PbZnSTe (Pmmn)

PbZnSTe was built from PbSnSTe (Pmmn; itself made from PbTe by substitution) by replacing Sn by Zn.

How was it computed?
The geometry is from PBE (VASP, 500 eV cutoff) under symmetry constraints. Single-point runs followed with r2SCAN (VASP). Values from the machine-learned potential PET-OMAD-S follow a separate relaxation.

Computing times, on virtual CPUs of a shared server
Method | k-points | One run
PBE (VASP) | 6×4×3 | 2.5 min on 1 CPU
r2SCAN (VASP) | 6×4×3 | 6.8 min on 4 CPUs
PET-OMAD-S | n/a | under 1 s on 1 CPU
One run is the wall time to compute the 8-atom cell from scratch, at fixed geometry with those k-points, plus any analysis of its bands, orbitals and charges, which differs between methods.

A machine-learned potential finds that this structure, once disturbed, distorts and gains at least 91 meV per atom. Spin-orbit coupling is left out of the properties listed below, though the crystal holds Pb and Te. The formation energy's elemental references include the S8 molecule.

Where are the atoms?
The crystal is orthorhombic (Pmmn). Its primitive cell in fractional coordinates:
a, b, c = 4.083, 5.87, 8.813 Å; α, β, γ = 90°, 90°, 90°
S 0.5 0.5 0.823
S 0 0 0.177
Zn 0.5 0 0.3258
Zn 0 0.5 0.6742
Te 0.5 0.5 0.3915
Te 0 0 0.6085
Pb 0.5 0 0.865
Pb 0 0.5 0.135

Zn has 2 S at 2.43 and 4 Te at 2.99 to 3.22 Å.

What is known of its stability?
At 0 K, PET-OMAD-S finds it unstable against strain.

What does the calculation predict?
Property | PBE | PET-OMAD-S | r2SCAN
Band gap (eV) | 0.00 | n/a | 0.21
Formation energy (eV/atom) | −0.332 | −0.353 | n/a
Volume per atom (Å³) | 26.40 | 23.98 | n/a

It has no band gap in PBE.